Relaxed structures: HFeO2

Biaxial strain was applied to HFeO2 in the (001) plane. Positive strain is tensile. The atoms and the rest of the lattice relaxed, so that the only stress is the imposed one.

HFeO2 (Pmn21), +0.8% biaxial strain in the (001) plane, spin-polarized, relaxed in PBEsol (VASP):
{"group": "Pmn2_1", "cell": {"a": 2.8, "b": 4.237, "c": 4.669}, "sites": [["Fe", "2a", 0, 0.7382, 0.0092], ["H", "2a", 0, 0.7833, 0.4994], ["O", "2a", 0, 0.5112, 0.6612], ["O", "2a", 0, 0.9872, 0.3621]]}

HFeO2 (Pmn21), +1.6% biaxial strain in the (001) plane, spin-polarized, relaxed in PBEsol (VASP) (doubtful):
{"group": "Pmn2_1", "cell": {"a": 2.822, "b": 4.27, "c": 4.646}, "sites": [["Fe", "2a", 0, 0.7365, 0.0092], ["H", "2a", 0, 0.7887, 0.499], ["O", "2a", 0, 0.5091, 0.6613], ["O", "2a", 0, 0.9893, 0.3623]]}

HFeO2 (Pmn21), +2.4% biaxial strain in the (001) plane, other dimensions held, spin-polarized, relaxed in PBEsol (VASP):
{"group": "Pmn2_1", "cell": {"a": 2.844, "b": 4.304, "c": 4.693}, "sites": [["Fe", "2a", 0, 0.7335, 0.0095], ["H", "2a", 0, 0.7968, 0.4972], ["O", "2a", 0, 0.507, 0.6631], ["O", "2a", 0, 0.9917, 0.362]]}
